Tetragonal Fe2Co3Pt3 from first principles

This crystal was modelled from Fe2Co3Ni3 (P4mm; itself made from Ni3Fe by substitution) by replacing Ni by Pt.

PBEsol: plane-wave DFT (Quantum ESPRESSO), gave the structure
PET-OMat-S: machine-learned potential, relaxed for itself
MS2: meta-GGA DFT (VASP), at the PBEsol geometry

Computing times, on virtual CPUs of a shared server
Method | k-points | One run
PBEsol (Quantum ESPRESSO) | 11×11×6 | 2.7 min on 16 CPUs
MS2 (VASP) | 11×11×6 | not given
PET-OMat-S | n/a | under 1 s on 1 CPU
One run is the wall time to compute the 8-atom cell from scratch, at fixed geometry with those k-points, plus any analysis of its bands, orbitals and charges, which differs between methods.

The density of states is a broadened average over interpolated bands, and can be 20% or more from the value at the Fermi level itself. The spins were started parallel, and another order may lie lower.

data_Fe2Co3Pt3
_symmetry_space_group_name_H-M 'P4mm'
_symmetry_Int_Tables_number 99
_cell_length_a 3.734
_cell_length_b 3.734
_cell_length_c 7.187
_cell_angle_alpha 90
_cell_angle_beta 90
_cell_angle_gamma 90
loop_
_atom_site_label
_atom_site_fract_x
_atom_site_fract_y
_atom_site_fract_z
Fe1 0 0 0.9748
Fe2 0 0 0.5195
Co1 0.5 0.5 0.518
Co2 0 0.5 0.7406
Pt1 0.5 0.5 0.9819
Pt2 0 0.5 0.2623

Property | PBEsol | PET-OMat-S | MS2
Formation energy (eV/atom) | −0.105 | −0.123 | n/a
Spin moment per atom (μB) | 1.46 | n/a | 1.53
Volume per atom (Å³) | 12.52 | 13.01 | n/a
Bulk modulus (GPa) | n/a | 143 | n/a
Density of states at E_F (states/eV per atom) | 0.78 | n/a | 0.68

It has no band gap in PBEsol, and the states at the Fermi level are mainly Co d and Pt d. The force field EAM disagrees on the bulk modulus, giving 195 GPa.

At 0 K, PET-OMat-S finds no imaginary vibration in a supercell of 32 atoms.